Relaxed structures: Pd6Zn2B

The outermost plane of Pd on both faces of a (111) film of Pd6Zn2B was replaced by Ni, Rh or Pt. The film has 18 atoms in its cell. They relaxed, at the in-plane lattice that an earlier step gave it.

A (111) film of Pd6Zn2B, about 9 Å thick (on the ordered crystal's own axes), relaxed in PBEsol:
18
Lattice="5.5945 0 0 -2.7973 4.845 0 0 0 19.9116" pbc="T T F"
Pd 2.797 0.056 6.524
Pd 1.448 2.394 6.524
Pd 4.147 2.394 6.524
Zn 0 0 6.685
B 0 3.23 7.652
Zn 2.797 1.615 8.788
Pd 0 1.581 8.853
Pd -1.428 4.055 8.853
Pd 1.428 4.055 8.853
Pd 1.369 0.79 11.059
Pd 4.225 0.79 11.059
Zn 0 3.23 11.123
Pd 2.797 3.264 11.059
B 2.797 1.615 12.259
Zn 0 0 13.226
Pd -1.35 2.451 13.387
Pd 1.35 2.451 13.387
Pd 0 4.789 13.387

A (111) film of Pd6Zn2B, about 9 Å thick (on the ordered crystal's own axes), relaxed in r2SCAN:
18
Lattice="5.5945 0 0 -2.7973 4.845 0 0 0 19.9116" pbc="T T F"
Pd 2.797 0.051 6.477
Pd 1.443 2.397 6.477
Pd 4.152 2.397 6.477
Zn 0 0 6.657
B 0 3.23 7.625
Pd 0 1.584 8.84
Zn 2.797 1.615 8.764
Pd -1.425 4.053 8.84
Pd 1.425 4.053 8.84
Pd 1.372 0.792 11.071
Pd 4.223 0.792 11.071
Zn 0 3.23 11.148
Pd 2.797 3.261 11.071
B 2.797 1.615 12.287
Zn 0 0 13.254
Pd -1.355 2.448 13.434
Pd 1.355 2.448 13.434
Pd 0 4.794 13.434

A (111) film of Pd6Zn2B, about 9 Å thick (on the ordered crystal's own axes), with Ni for the outermost Pd, relaxed in PBEsol:
18
Lattice="5.5945 0 0 -2.7973 4.845 0 0 0 19.8637" pbc="T T F"
Zn 0 0 6.72
Ni 2.797 0.185 6.789
Ni 1.559 2.33 6.789
Ni 4.035 2.33 6.789
B 0 3.23 7.493
Pd 0 1.592 8.813
Pd -1.419 4.049 8.813
Pd 1.419 4.049 8.813
Zn 2.797 1.615 8.875
Zn 0 3.23 10.989
Pd 1.378 0.796 11.051
Pd 4.216 0.796 11.051
Pd 2.797 3.253 11.051
B 2.797 1.615 12.371
Zn 0 0 13.143
Ni -1.238 2.515 13.074
Ni 1.238 2.515 13.074
Ni 0 4.66 13.074

A (111) film of Pd6Zn2B, about 9 Å thick (on the ordered crystal's own axes), with Ni for the outermost Pd, relaxed in r2SCAN:
18
Lattice="5.5945 0 0 -2.7973 4.845 0 0 0 19.8637" pbc="T T F"
Zn 0 0 6.694
Ni 2.797 0.18 6.754
Ni 1.555 2.332 6.754
Ni 4.04 2.332 6.754
B 0 3.23 7.457
Pd 0 1.595 8.802
Zn 2.797 1.615 8.848
Pd -1.416 4.047 8.802
Pd 1.416 4.047 8.802
Zn 0 3.23 11.015
Pd 1.382 0.798 11.062
Pd 4.213 0.798 11.062
Pd 2.797 3.25 11.062
B 2.797 1.615 12.407
Ni -1.242 2.513 13.109
Ni 1.242 2.513 13.109
Ni 0 4.665 13.109
Zn 0 0 13.169

A (111) film of Pd6Zn2B, about 9 Å thick (on the ordered crystal's own axes), with Rh for the outermost Pd, relaxed in PBEsol:
18
Lattice="5.5945 0 0 -2.7973 4.845 0 0 0 19.8637" pbc="T T F"
Zn 0 0 6.623
Rh 2.797 0.08 6.555
Rh 1.468 2.383 6.555
Rh 4.127 2.383 6.555
B 0 3.23 7.609
Pd 0 1.574 8.842
Zn 2.797 1.615 8.765
Pd -1.434 4.058 8.842
Pd 1.434 4.058 8.842
Pd 1.363 0.787 11.022
Pd 4.232 0.787 11.022
Pd 2.797 3.271 11.022
Zn 0 3.23 11.098
B 2.797 1.615 12.255
Zn 0 0 13.241
Rh -1.329 2.462 13.309
Rh 1.329 2.462 13.309
Rh 0 4.765 13.309

A (111) film of Pd6Zn2B, about 9 Å thick (on the ordered crystal's own axes), with Rh for the outermost Pd, relaxed in r2SCAN:
18
Lattice="5.5945 0 0 -2.7973 4.845 0 0 0 19.8637" pbc="T T F"
Rh 2.797 0.069 6.502
Rh 1.459 2.388 6.502
Rh 4.136 2.388 6.502
Zn 0 0 6.59
B 0 3.23 7.574
Zn 2.797 1.615 8.72
Pd 0 1.578 8.83
Pd -1.43 4.056 8.83
Pd 1.43 4.056 8.83
Pd 1.367 0.789 11.034
Pd 4.228 0.789 11.034
Pd 2.797 3.267 11.034
Zn 0 3.23 11.143
B 2.797 1.615 12.289
Zn 0 0 13.273
Rh -1.338 2.457 13.362
Rh 1.338 2.457 13.362
Rh 0 4.776 13.362

A (111) film of Pd6Zn2B, about 9 Å thick (on the ordered crystal's own axes), with Pt for the outermost Pd, relaxed in PBEsol:
18
Lattice="5.5945 0 0 -2.7973 4.845 0 0 0 19.8637" pbc="T T F"
Pt 2.797 0.075 6.465
Pt 1.464 2.385 6.465
Pt 4.131 2.385 6.465
Zn 0 0 6.566
B 0 3.23 7.6
Zn 2.797 1.615 8.75
Pd 0 1.581 8.837
Pd -1.428 4.054 8.837
Pd 1.428 4.054 8.837
Pd 1.37 0.791 11.027
Pd 4.225 0.791 11.027
Pd 2.797 3.264 11.027
Zn 0 3.23 11.114
B 2.797 1.615 12.264
Zn 0 0 13.298
Pt -1.334 2.46 13.399
Pt 1.334 2.46 13.399
Pt 0 4.77 13.399

A (111) film of Pd6Zn2B, about 9 Å thick (on the ordered crystal's own axes), with Pt for the outermost Pd, relaxed in r2SCAN:
18
Lattice="5.5945 0 0 -2.7973 4.845 0 0 0 19.8637" pbc="T T F"
Pt 2.797 0.069 6.415
Pt 1.458 2.388 6.415
Pt 4.136 2.388 6.415
Zn 0 0 6.516
B 0 3.23 7.565
Zn 2.797 1.615 8.707
Pd 0 1.586 8.827
Pd -1.424 4.052 8.827
Pd 1.424 4.052 8.827
Pd 1.374 0.793 11.037
Pd 4.221 0.793 11.037
Pd 2.797 3.259 11.037
Zn 0 3.23 11.157
B 2.797 1.615 12.299
Zn 0 0 13.347
Pt -1.339 2.457 13.449
Pt 1.339 2.457 13.449
Pt 0 4.776 13.449
